Relaxed structures: CaAuBi2

One point defect at a time was put into CaAuBi2: Au vacancy; Bi-on-Au antisite; O interstitial. The perfect cell has 32 atoms. Its lattice was held, and the atoms relaxed.

CaAuBi2 (P4/nmm), relaxed in PBEsol:
{"group": "P4/nmm", "origin": 2, "cell": {"a": 4.669, "c": 9.496}, "sites": [["Au", "2a", 0.25, 0.75, 0], ["Bi", "2b", 0.25, 0.75, 0.5], ["Bi", "2c", 0.25, 0.25, 0.8097], ["Ca", "2c", 0.25, 0.25, 0.2263]]}

CaAuBi2 (P4/nmm), relaxed in r2SCAN+D3(BJ)-ATM:
{"group": "P4/nmm", "origin": 2, "cell": {"a": 4.67, "c": 9.673}, "sites": [["Au", "2a", 0.25, 0.75, 0], ["Bi", "2b", 0.25, 0.75, 0.5], ["Bi", "2c", 0.25, 0.25, 0.8142], ["Ca", "2c", 0.25, 0.25, 0.2299]]}

A neutral Au vacancy in CaAuBi2 (P4/nmm), 32-atom cell, relaxed in r2SCAN:
{"group": "I-4m2", "cell": {"a": 9.394, "c": 19.491}, "sites": [["Au", "2b", 0, 0, 0.5], ["Au", "4f", 0, 0.5, 0.5019], ["Au", "8g", 0.2462, 0.2462, 0], ["Bi", "2c", 0, 0.5, 0.25], ["Bi", "2d", 0, 0.5, 0.75], ["Bi", "4e", 0, 0, 0.2516], ["Bi", "8h", 0.2497, 0.2503, 0.25], ["Bi", "8i", 0, 0.2469, 0.0877], ["Bi", "8i", 0, 0.247, 0.5913], ["Ca", "8i", 0, 0.2482, 0.886], ["Ca", "8i", 0, 0.2565, 0.3859]]}

A neutral Au vacancy in CaAuBi2 (P4/nmm), 32-atom cell, relaxed in PBEsol:
{"group": "I-4m2", "cell": {"a": 9.339, "c": 18.992}, "sites": [["Au", "2b", 0, 0, 0.5], ["Au", "4f", 0, 0.5, 0.5024], ["Au", "8g", 0.2497, 0.2497, 0], ["Bi", "2c", 0, 0.5, 0.25], ["Bi", "2d", 0, 0.5, 0.75], ["Bi", "4e", 0, 0, 0.2508], ["Bi", "8h", 0.2497, 0.2503, 0.25], ["Bi", "8i", 0, 0.2475, 0.596], ["Bi", "8i", 0, 0.2479, 0.0906], ["Ca", "8i", 0, 0.2466, 0.8883], ["Ca", "8i", 0, 0.2555, 0.3872]]}

A neutral Au vacancy in CaAuBi2 (P4/nmm), 32-atom cell, relaxed in r2SCAN+D3(BJ)-ATM:
{"group": "I-4m2", "cell": {"a": 9.34, "c": 19.346}, "sites": [["Au", "2b", 0, 0, 0.5], ["Au", "4f", 0, 0.5, 0.5021], ["Au", "8g", 0.2475, 0.2475, 0], ["Bi", "2c", 0, 0.5, 0.25], ["Bi", "2d", 0, 0.5, 0.75], ["Bi", "4e", 0, 0, 0.2516], ["Bi", "8h", 0.2496, 0.2504, 0.25], ["Bi", "8i", 0, 0.2462, 0.0883], ["Bi", "8i", 0, 0.2468, 0.5929], ["Ca", "8i", 0, 0.2479, 0.8861], ["Ca", "8i", 0, 0.2568, 0.3857]]}

A neutral Bi-on-Au antisite in CaAuBi2 (P4/nmm), 32-atom cell, relaxed in r2SCAN:
{"group": "I-4m2", "cell": {"a": 9.394, "c": 19.491}, "sites": [["Au", "2a", 0, 0, 0], ["Au", "4f", 0, 0.5, 0.5041], ["Au", "8g", 0.2378, 0.2378, 0.5], ["Bi", "2b", 0, 0, 0.5], ["Bi", "2c", 0, 0.5, 0.25], ["Bi", "2d", 0, 0.5, 0.75], ["Bi", "4e", 0, 0, 0.248], ["Bi", "8h", 0.2498, 0.2502, 0.75], ["Bi", "8i", 0, 0.2538, 0.0875], ["Bi", "8i", 0, 0.2644, 0.6042], ["Ca", "8i", 0, 0.2387, 0.888], ["Ca", "8i", 0, 0.2574, 0.38]]}

A neutral Bi-on-Au antisite in CaAuBi2 (P4/nmm), 32-atom cell, relaxed in PBEsol:
{"group": "I-4m2", "cell": {"a": 9.339, "c": 18.992}, "sites": [["Au", "2b", 0, 0, 0.5], ["Au", "4f", 0, 0.5, 0.0031], ["Au", "8g", 0.2401, 0.2401, 0], ["Bi", "2a", 0, 0, 0], ["Bi", "2c", 0, 0.5, 0.25], ["Bi", "2d", 0, 0.5, 0.75], ["Bi", "4e", 0, 0, 0.2516], ["Bi", "8h", 0.2495, 0.2505, 0.75], ["Bi", "8i", 0, 0.2529, 0.5919], ["Bi", "8i", 0, 0.2642, 0.1065], ["Ca", "8i", 0, 0.2402, 0.3892], ["Ca", "8i", 0, 0.2568, 0.8818]]}

A neutral Bi-on-Au antisite in CaAuBi2 (P4/nmm), 32-atom cell, relaxed in r2SCAN+D3(BJ)-ATM:
{"group": "I-4m2", "cell": {"a": 9.34, "c": 19.346}, "sites": [["Au", "2b", 0, 0, 0.5], ["Au", "4f", 0, 0.5, 0.0037], ["Au", "8g", 0.239, 0.239, 0], ["Bi", "2a", 0, 0, 0], ["Bi", "2c", 0, 0.5, 0.25], ["Bi", "2d", 0, 0.5, 0.75], ["Bi", "4e", 0, 0, 0.2519], ["Bi", "8h", 0.25, 0.25, 0.75], ["Bi", "8i", 0, 0.2535, 0.5892], ["Bi", "8i", 0, 0.2641, 0.1048], ["Ca", "8i", 0, 0.2392, 0.3876], ["Ca", "8i", 0, 0.2567, 0.8801]]}

A neutral O interstitial in CaAuBi2 (P4/nmm), 32-atom cell, relaxed in r2SCAN:
33
Lattice="0 9.3941 0 -9.3941 0 0 4.6971 4.6971 9.7453" pbc="T T T"
Au -4.886 4.697 0.024
Au -9.107 4.697 0.204
Bi -4.736 2.305 1.732
Bi -0.041 2.318 1.744
Bi -4.736 7.089 1.732
Bi -0.041 7.076 1.744
Ca -7.137 9.394 1.961
Ca -2.359 4.697 2.113
Ca -2.32 9.394 2.239
Ca -7.031 4.697 2.375
Bi -4.747 9.394 4.612
Bi -2.344 2.416 4.758
Bi -0.036 4.697 4.845
Bi -2.344 6.978 4.758
Bi -7.042 7.12 4.78
Bi 0.082 9.394 4.81
Bi -7.042 11.668 4.78
Bi -4.607 4.697 4.887
O -4.461 9.394 6.877
Ca -0.007 6.962 7.46
Ca -4.729 7.23 7.463
Ca -4.729 11.558 7.463
Ca -0.007 11.827 7.46
Bi 2.413 4.697 7.602
Bi -2.191 9.394 7.646
Bi -2.397 4.697 8.11
Bi 2.139 9.394 8.204
Au 0.187 4.697 9.632
Au 4.493 4.697 9.64
Au -2.385 7.277 9.644
Au -2.385 11.511 9.644
Au 2.341 6.849 9.672
Au 2.341 11.939 9.672

A neutral O interstitial in CaAuBi2 (P4/nmm), 32-atom cell, relaxed in PBEsol:
33
Lattice="0 9.3388 0 -9.3388 0 0 4.6694 4.6694 9.4959" pbc="T T T"
Au -9.097 4.669 0.166
Bi -4.677 2.321 1.736
Bi -4.677 7.018 1.736
Bi -0.016 2.306 1.774
Bi -0.016 7.033 1.774
Ca -7.055 9.339 1.901
Ca -2.331 4.669 2.024
Ca -2.306 9.339 2.158
Ca -6.99 4.669 2.267
Bi -4.735 9.339 4.465
Bi -7.009 2.295 4.664
Bi -2.335 2.366 4.656
Bi -4.618 4.669 4.72
Bi -0.039 4.669 4.708
Bi -7.009 7.044 4.664
Bi -2.335 6.973 4.656
Bi 0.051 9.339 4.694
O -4.588 9.339 6.77
Ca 0 6.929 7.307
Ca -4.683 7.151 7.28
Ca -4.683 11.526 7.28
Ca 0 11.749 7.307
Bi 2.393 4.669 7.381
Bi -2.203 9.339 7.396
Bi -2.369 4.669 7.821
Bi 2.183 9.339 7.91
Au 0.172 4.669 9.412
Au 4.496 4.669 9.406
Au 2.349 6.833 9.425
Au -2.369 7.213 9.414
Au -2.369 11.464 9.414
Au 2.349 11.844 9.425
Au -0.19 9.339 9.462

A neutral O interstitial in CaAuBi2 (P4/nmm), 32-atom cell, relaxed in r2SCAN+D3(BJ)-ATM:
33
Lattice="0 9.3404 0 -9.3404 0 0 4.6702 4.6702 9.673" pbc="T T T"
Au -4.84 4.67 0.008
Au -9.097 4.67 0.183
Bi -4.702 2.301 1.738
Bi -4.702 7.039 1.738
Bi -0.032 2.305 1.758
Bi -0.032 7.035 1.758
Ca -7.083 9.34 1.959
Ca -2.344 4.67 2.106
Ca -2.305 9.34 2.219
Ca -6.996 4.67 2.341
Bi -4.718 9.34 4.565
Bi -2.331 2.388 4.731
Bi -2.331 6.953 4.731
Bi -4.598 4.67 4.834
Bi -0.033 4.67 4.804
Bi -7.003 7.065 4.751
Bi 0.068 9.34 4.776
Bi -7.003 11.616 4.751
O -4.459 9.34 6.828
Ca -0.006 6.925 7.402
Ca -4.696 7.167 7.398
Ca -4.696 11.514 7.398
Ca -0.006 11.756 7.402
Bi 2.395 4.67 7.556
Bi -2.186 9.34 7.589
Bi -2.381 4.67 8.011
Bi 2.146 9.34 8.102
Au 0.169 4.67 9.569
Au 4.488 4.67 9.574
Au 2.335 6.829 9.605
Au -2.373 7.222 9.579
Au -2.373 11.459 9.579
Au 2.335 11.852 9.605
